Relaxed structures: KAlSi

In KAlSi, every K atom was replaced by Rb or Cs. Each began in the structure of KAlSi, and the atoms and the lattice relaxed within its symmetry.

KAlSi (P63/mmc), relaxed in PBEsol (Quantum ESPRESSO):
{"group": "P6_3/mmc", "cell": {"a": 4.219, "c": 10.748}, "sites": [["Al", "2c", "1/3", "2/3", 0.25], ["K", "2a", 0, 0, 0], ["Si", "2d", "1/3", "2/3", 0.75]]}

KAlSi (P63/mmc), relaxed in LDA (GPAW):
{"group": "P6_3/mmc", "cell": {"a": 4.189, "c": 10.503}, "sites": [["Al", "2c", "1/3", "2/3", 0.25], ["K", "2a", 0, 0, 0], ["Si", "2d", "1/3", "2/3", 0.75]]}

RbAlSi (P63/mmc), relaxed in LDA (GPAW):
{"group": "P6_3/mmc", "cell": {"a": 4.207, "c": 11.201}, "sites": [["Al", "2c", "1/3", "2/3", 0.25], ["Rb", "2a", 0, 0, 0], ["Si", "2d", "1/3", "2/3", 0.75]]}

CsAlSi (P63/mmc), relaxed in LDA (GPAW):
{"group": "P6_3/mmc", "cell": {"a": 4.212, "c": 11.989}, "sites": [["Al", "2c", "1/3", "2/3", 0.25], ["Cs", "2a", 0, 0, 0], ["Si", "2d", "1/3", "2/3", 0.75]]}

RbAlSi (P63/mmc), held on the lattice of KAlSi, relaxed in PBEsol (Quantum ESPRESSO):
{"group": "P6_3/mmc", "cell": {"a": 4.219, "c": 10.748}, "sites": [["Al", "2c", "1/3", "2/3", 0.25], ["Rb", "2a", 0, 0, 0], ["Si", "2d", "1/3", "2/3", 0.75]]}

RbAlSi (P63/mmc), held on the lattice of KAlSi, relaxed in LDA (GPAW):
{"group": "P6_3/mmc", "cell": {"a": 4.189, "c": 10.504}, "sites": [["Al", "2c", "1/3", "2/3", 0.25], ["Rb", "2a", 0, 0, 0], ["Si", "2d", "1/3", "2/3", 0.75]]}
